Relaxed structures: Hf3MoSi2

In Hf3MoSi2, a fraction x of the Mo atoms was replaced by V. Every composition used one cell of 12 atoms with 2 of these sites, and the atoms and the lattice relaxed.

Hf3MoSi2 (P2/m), relaxed in r2SCAN (our DFT code):
{"group": "P2/m", "cell": {"a": 4.405, "b": 3.653, "c": 6.853, "beta": 108.72}, "sites": [["Hf", "1d", 0.5, 0, 0], ["Hf", "2m", 0.1731, 0, 0.3462], ["Mo", "1b", 0, 0.5, 0], ["Si", "2n", 0.3462, 0.5, 0.6915]]}

Hf3MoSi2 (P2/m), relaxed in PBEsol (our DFT code):
{"group": "P2/m", "cell": {"a": 4.371, "b": 3.632, "c": 6.803, "beta": 108.71}, "sites": [["Hf", "1d", 0.5, 0, 0], ["Hf", "2m", 0.1728, 0, 0.3457], ["Mo", "1b", 0, 0.5, 0], ["Si", "2n", 0.3457, 0.5, 0.6907]]}

Hf3MoSi2 (P2/m), relaxed in MS0 (VASP):
{"group": "P2/m", "cell": {"a": 4.385, "b": 3.651, "c": 6.801, "beta": 108.78}, "sites": [["Hf", "1d", 0.5, 0, 0], ["Hf", "2m", 0.173, 0, 0.3458], ["Mo", "1b", 0, 0.5, 0], ["Si", "2n", 0.3452, 0.5, 0.6897]]}

Hf3MoSi2 (P2/m), relaxed in HSE06 (our DFT code):
{"group": "P2/m", "cell": {"a": 4.423, "b": 3.653, "c": 6.848, "beta": 108.81}, "sites": [["Hf", "1d", 0.5, 0, 0], ["Hf", "2m", 0.1728, 0, 0.3454], ["Mo", "1b", 0, 0.5, 0], ["Si", "2n", 0.3459, 0.5, 0.6909]]}

Hf6VMoSi4 (C2/m), relaxed in PBEsol (our DFT code):
{"group": "C2/m", "cell": {"a": 8.637, "b": 7.277, "c": 6.812, "beta": 108.48}, "sites": [["Hf", "4e", 0.25, 0.25, 0], ["Hf", "8j", 0.0862, 0.2498, 0.3446], ["Mo", "2b", 0, 0.5, 0], ["Si", "4i", 0.171, 0, 0.6923], ["Si", "4i", 0.1749, 0.5, 0.6927], ["V", "2a", 0, 0, 0]]}

Hf6VMoSi4 (C2/m), relaxed in MS0 (VASP):
{"group": "C2/m", "cell": {"a": 8.662, "b": 7.314, "c": 6.819, "beta": 108.52}, "sites": [["Hf", "4e", 0.25, 0.25, 0], ["Hf", "8j", 0.0862, 0.2499, 0.3447], ["Mo", "2b", 0, 0.5, 0], ["Si", "4i", 0.1706, 0, 0.6913], ["Si", "4i", 0.1748, 0.5, 0.6921], ["V", "2a", 0, 0, 0]]}

Hf6VMoSi4 (C2/m), relaxed in HSE06 (our DFT code):
{"group": "C2/m", "cell": {"a": 8.768, "b": 7.303, "c": 6.857, "beta": 108.59}, "sites": [["Hf", "4e", 0.25, 0.25, 0], ["Hf", "8j", 0.0861, 0.2482, 0.3439], ["Mo", "2b", 0, 0.5, 0], ["Si", "4i", 0.172, 0, 0.6927], ["Si", "4i", 0.1737, 0.5, 0.693], ["V", "2a", 0, 0, 0]]}

Hf3VSi2 (Cmmm), relaxed in r2SCAN (our DFT code):
{"group": "Cmmm", "cell": {"a": 4.195, "b": 13.202, "c": 3.721}, "sites": [["Hf", "2b", 0, 0.5, 0], ["Hf", "4i", 0, 0.1717, 0], ["Si", "4j", 0, 0.3498, 0.5], ["V", "2d", 0, 0, 0.5]]}

Hf3VSi2 (started in Cmmm), relaxed in PBEsol (our DFT code):
{"group": "P2/m", "cell": {"a": 4.178, "b": 3.694, "c": 6.855, "beta": 107.74}, "sites": [["Hf", "1d", 0.5, 0, 0], ["Hf", "2m", 0.1717, 0, 0.3431], ["Si", "2n", 0.3484, 0.5, 0.6973], ["V", "1b", 0, 0.5, 0]]}

Hf3VSi2 (started in Cmmm), relaxed in MS0 (VASP):
{"group": "P2/m", "cell": {"a": 4.173, "b": 3.717, "c": 6.879, "beta": 107.65}, "sites": [["Hf", "1d", 0.5, 0, 0], ["Hf", "2m", 0.1717, 0, 0.3434], ["Si", "2n", 0.3483, 0.5, 0.6968], ["V", "1b", 0, 0.5, 0]]}

Hf3VSi2 (started in Cmmm), relaxed in HSE06 (our DFT code):
{"group": "P2/m", "cell": {"a": 4.221, "b": 3.708, "c": 6.935, "beta": 107.71}, "sites": [["Hf", "1d", 0.5, 0, 0], ["Hf", "2m", 0.1714, 0, 0.3428], ["Si", "2n", 0.3494, 0.5, 0.6989], ["V", "1b", 0, 0.5, 0]]}
